Relaxed structures: WMo4Se10

Sheets with different numbers of layers were taken from layered WMo4Se10, stacked as in the bulk. Each sheet stands free in vacuum, and its atoms and in-plane lattice relaxed.

WMo4Se10 (Cm), relaxed in rVV10:
{"group": "Cm", "cell": {"a": 13.226, "b": 3.36, "c": 15.072, "beta": 107.29}, "sites": [["Mo", "2a", 0.0665, 0, 0.1334], ["Mo", "2a", 0.1663, 0.5, 0.3332], ["Mo", "2a", 0.2664, 0, 0.5333], ["Mo", "2a", 0.3663, 0.5, 0.733], ["Se", "2a", 0.0129, 0, 0.2837], ["Se", "2a", 0.0536, 0, 0.8497], ["Se", "2a", 0.1129, 0.5, 0.4837], ["Se", "2a", 0.1539, 0.5, 0.0496], ["Se", "2a", 0.2129, 0, 0.6837], ["Se", "2a", 0.2534, 0, 0.2494], ["Se", "2a", 0.313, 0.5, 0.8841], ["Se", "2a", 0.3533, 0.5, 0.4494], ["Se", "2a", 0.4128, 0, 0.0841], ["Se", "2a", 0.4534, 0, 0.6493], ["W", "2a", 0.4668, 0, 0.934]]}

A sheet of WMo4Se10 (Cm), 1 layer, relaxed in r2SCAN+D3(BJ):
15
Lattice="3.304 0 0 -1.652 14.3053 0 0 0 16.3789" pbc="T T F"
Se 1.652 0.956 6.528
Se 0 3.813 6.532
Se 1.652 6.674 6.532
Se 0 9.535 6.531
Se 1.652 12.402 6.531
Mo 0 1.907 8.188
Mo 1.652 4.766 8.188
Mo 0 7.628 8.188
Mo 1.652 10.486 8.188
W 0 13.361 8.188
Se 1.652 0.956 9.849
Se 0 3.813 9.845
Se 1.652 6.674 9.845
Se 0 9.535 9.845
Se 1.652 12.402 9.846

A sheet of WMo4Se10 (Cm), 1 layer, relaxed in rVV10:
15
Lattice="3.3519 0 0 -1.676 14.5126 0 0 0 16.3789" pbc="T T F"
Se 1.676 0.97 6.496
Se 0 3.868 6.5
Se 1.676 6.77 6.501
Se 0 9.673 6.5
Se 1.676 12.581 6.499
Mo 0 1.935 8.188
Mo 1.676 4.835 8.188
Mo 0 7.739 8.188
Mo 1.676 10.637 8.188
W 0 13.555 8.188
Se 1.676 0.97 9.881
Se 0 3.868 9.876
Se 1.676 6.77 9.876
Se 0 9.673 9.877
Se 1.676 12.581 9.878

A sheet of WMo4Se10 (Cm), 2 layers, relaxed in r2SCAN+D3(BJ):
30
Lattice="3.3038 0 0 -1.6519 14.3039 0 0 0 22.9204" pbc="T T F"
Se 1.652 0.957 6.537
Se 0 3.814 6.542
Se 1.652 6.674 6.543
Se 0 9.534 6.541
Se 1.652 12.401 6.539
Mo 0 1.908 8.197
Mo 1.652 4.766 8.198
Mo 0 7.629 8.199
Mo 1.652 10.485 8.197
W 0 13.36 8.196
Se 1.652 0.956 9.857
Se 0 3.813 9.854
Se 1.652 6.674 9.854
Se 0 9.535 9.854
Se 1.652 12.402 9.853
Se 0 1.908 13.063
Se 1.652 4.765 13.064
Se 0 7.626 13.064
Se 1.652 10.488 13.065
Se 0 13.354 13.066
W 0 0.009 14.722
Mo 1.652 2.86 14.721
Mo 0 5.718 14.719
Mo 1.652 8.58 14.719
Mo 0 11.437 14.721
Se 0 1.909 16.382
Se 1.652 4.766 16.377
Se 0 7.626 16.375
Se 1.652 10.486 16.378
Se 0 13.353 16.38

A sheet of WMo4Se10 (Cm), 2 layers, relaxed in rVV10:
30
Lattice="3.3559 0 0 -1.678 14.5297 0 0 0 22.9204" pbc="T T F"
Se 1.678 0.973 6.487
Se 0 3.874 6.492
Se 1.678 6.779 6.494
Se 0 9.684 6.492
Se 1.678 12.596 6.489
Mo 0 1.938 8.177
Mo 1.678 4.841 8.178
Mo 0 7.749 8.179
Mo 1.678 10.65 8.177
W 0 13.571 8.176
Se 1.678 0.972 9.869
Se 0 3.873 9.866
Se 1.678 6.779 9.866
Se 0 9.686 9.866
Se 1.678 12.596 9.865
Se 0 1.939 13.051
Se 1.678 4.84 13.053
Se 0 7.746 13.053
Se 1.678 10.653 13.053
Se 0 13.564 13.054
W 0 0.009 14.742
Mo 1.678 2.905 14.741
Mo 0 5.808 14.739
Mo 1.678 8.716 14.738
Mo 0 11.618 14.741
Se 0 1.94 16.432
Se 1.678 4.841 16.426
Se 0 7.747 16.424
Se 1.678 10.651 16.427
Se 0 13.563 16.43
